BaAl2RuO6 (R32)

BaAl2RuO6 was modelled from BaAl2TiO6 (R32; itself made from LaAlO3 by substitution) by replacing Ti by Sn, then replacing Sn by Ru.

The geometry is from PBEsol (VASP, 520 eV cutoff) under symmetry constraints. Single-point runs followed with LAK (VASP). Values from the machine-learned potential MACE-MPA-0 follow a separate relaxation.

Computing times, on virtual CPUs of a shared server
Method | k-points | One run
PBEsol (VASP) | 7×7×7 | 2.7 min on 1 CPU
LAK (VASP) | 7×7×7 | 4 min on 2 CPUs
MACE-MPA-0 | n/a | under 1 s on 1 CPU
One run is the wall time to compute the 10-atom cell from scratch, at fixed geometry with those k-points, plus any analysis of its bands, orbitals and charges, which differs between methods.

A machine-learned potential finds that this structure, once disturbed, distorts and gains at least 223 meV per atom. The density of states is a broadened average over interpolated bands, and can be 20% or more from the value at the Fermi level itself.

Method | Formation energy (eV/atom) | Volume per atom (Å³) | Density of states at E_F (states/eV per atom)
PBEsol | −1.995 | 10.96 | 0.37
MACE-MPA-0 | −2.080 | 11.50 | n/a
LAK | n/a | n/a | 0.09

It has no band gap in PBEsol, and the states at the Fermi level are mainly Ru d and O p.

At 0 K, MACE-MPA-0 finds it unstable, with imaginary vibration at the zone centre (down to 268i cm⁻¹).

{"space_group": "R32 (No. 155, hexagonal axes)", "abc_angstrom": [5.297, 5.297, 13.528], "angles": [90, 90, 120], "sites": [["O", "9d", 0, 0.3674, 0], ["O", "9e", 0, 0.5302, 0.5], ["Al", "6c", 0, 0, 0.2382], ["Ru", "3a", 0, 0, 0], ["Ba", "3b", 0, 0, 0.5]]}